Relaxed structures: NbWSi2

In NbWSi2 at 3 GPa, every Si atom was replaced by C or Ge. Each began in the structure of NbWSi2, and the atoms and the lattice relaxed at 3 GPa within its symmetry.

NbWSi2 (Pmmm), at 3 GPa, relaxed in SCAN (VASP):
{"group": "Pmmm", "cell": {"a": 3.312, "b": 3.891, "c": 4.547}, "sites": [["Nb", "1a", 0, 0, 0], ["Si", "1f", 0.5, 0.5, 0], ["Si", "1g", 0, 0.5, 0.5], ["W", "1d", 0.5, 0, 0.5]]}

NbWSi2 (Pmmm), at 3 GPa, relaxed in revPBE (SIESTA):
{"group": "Pmmm", "cell": {"a": 3.386, "b": 3.893, "c": 4.602}, "sites": [["Nb", "1a", 0, 0, 0], ["Si", "1f", 0.5, 0.5, 0], ["Si", "1g", 0, 0.5, 0.5], ["W", "1d", 0.5, 0, 0.5]]}

NbWC2 (Pmmm), at 3 GPa, relaxed in r2SCAN (VASP):
{"group": "Pmmm", "cell": {"a": 3.024, "b": 3.024, "c": 5.199}, "sites": [["C", "1b", 0.5, 0, 0], ["C", "1h", 0.5, 0.5, 0.5], ["Nb", "1c", 0, 0, 0.5], ["W", "1e", 0, 0.5, 0]]}

NbWC2 (Pmmm), at 3 GPa, relaxed in LDA (VASP):
{"group": "Pmmm", "cell": {"a": 3.004, "b": 3.034, "c": 4.921}, "sites": [["C", "1b", 0.5, 0, 0], ["C", "1h", 0.5, 0.5, 0.5], ["Nb", "1c", 0, 0, 0.5], ["W", "1e", 0, 0.5, 0]]}

NbWC2 (Pmmm), at 3 GPa, relaxed in revPBE (SIESTA):
{"group": "Pmmm", "cell": {"a": 3.036, "b": 3.047, "c": 5.216}, "sites": [["C", "1b", 0.5, 0, 0], ["C", "1h", 0.5, 0.5, 0.5], ["Nb", "1c", 0, 0, 0.5], ["W", "1e", 0, 0.5, 0]]}

NbWGe2 (Pmmm), at 3 GPa, relaxed in r2SCAN (VASP):
{"group": "Pmmm", "cell": {"a": 3.386, "b": 3.988, "c": 4.699}, "sites": [["Ge", "1f", 0.5, 0.5, 0], ["Ge", "1g", 0, 0.5, 0.5], ["Nb", "1a", 0, 0, 0], ["W", "1d", 0.5, 0, 0.5]]}

NbWGe2 (Pmmm), at 3 GPa, relaxed in LDA (VASP):
{"group": "Pmmm", "cell": {"a": 3.316, "b": 3.996, "c": 4.641}, "sites": [["Ge", "1f", 0.5, 0.5, 0], ["Ge", "1g", 0, 0.5, 0.5], ["Nb", "1a", 0, 0, 0], ["W", "1d", 0.5, 0, 0.5]]}

NbWGe2 (Pmmm), at 3 GPa, relaxed in SCAN (VASP):
{"group": "Pmmm", "cell": {"a": 3.349, "b": 4.023, "c": 4.651}, "sites": [["Ge", "1f", 0.5, 0.5, 0], ["Ge", "1g", 0, 0.5, 0.5], ["Nb", "1a", 0, 0, 0], ["W", "1d", 0.5, 0, 0.5]]}

NbWGe2 (Pmmm), at 3 GPa, relaxed in revPBE (SIESTA):
{"group": "Pmmm", "cell": {"a": 3.385, "b": 4.117, "c": 4.757}, "sites": [["Ge", "1f", 0.5, 0.5, 0], ["Ge", "1g", 0, 0.5, 0.5], ["Nb", "1a", 0, 0, 0], ["W", "1d", 0.5, 0, 0.5]]}
